Crystal record: La6O6SeS2 (P-31m)

La6O6SeS2 was derived from Yb2O2Se (P-3m1) by replacing 66.7% of the Se by S in an ordered pattern, then replacing Yb by La.

VASP relaxed the cell in r2SCAN, with PBE PAW potentials (O, S, Se, La), a 520 eV cutoff, Gaussian smearing of 0.02 eV. That geometry also served for the hybrid HSE06 (VASP). A copy was also relaxed with PBEsol (VASP).

Computing times, on virtual CPUs of a shared Intel Xeon server
Method | k-points | One run
r2SCAN (VASP) | 4×4×4 | 6.6 min on 2 CPUs
PBEsol (VASP) | 4×4×4 | 9.6 min on 1 CPU
LAK (VASP) | 4×4×4 | 12 min on 2 CPUs
r2SCAN-L (VASP) | 4×4×4 | 9.7 min on 8 CPUs
r2SCAN50 (VASP) | 3×3×2 | 5.8 min on 16 CPUs
HSE06 (VASP) | 3×3×2 | 4.3 min on 16 CPUs
One run is the wall time to compute the 15-atom cell from scratch, at fixed geometry with those k-points, plus any analysis of its bands, orbitals and charges, which differs between methods.

The formation energy's elemental references include the S8 molecule.

{"space_group": "P-31m (No. 162)", "abc_angstrom": [7.043, 7.043, 7.026], "angles": [90, 90, 120], "sites": [["O", "6k", 0, 0.3335, 0.3737], ["S", "2c", 0.3333, 0.6667, 0], ["Se", "1a", 0, 0, 0], ["La", "6k", 0, 0.6638, 0.2833]]}

La has 4 O at 2.41 to 2.44, 2 S at 3.07 and 1 Se at 3.09 Å.

Band gap (eV): r2SCAN gives 3.13, HSE06 gives 3.86, PBEsol gives 2.71
Formation energy (eV/atom): r2SCAN gives −3.492, PBEsol gives −3.221
Volume per atom (Å³): r2SCAN gives 20.12, PBEsol gives 19.51
Bulk modulus (GPa): r2SCAN gives 102, PBEsol gives 105
Harmonic-mean electron mass (m_e): r2SCAN gives 0.932
Harmonic-mean hole mass (m_e): r2SCAN gives 1.31

In r2SCAN the gap is indirect; the valence edge is mainly S p and Se p; the conduction edge is mainly La d and La f. r2SCAN50 typically makes a semiconductor's gap 2.2 eV too wide. The hybrid r2SCAN50 in the program VASP disagrees on the band gap, giving 6.37 eV.

At 0 K, the machine-learned potential MACE-MPA-0 finds no imaginary vibration at the zone centre.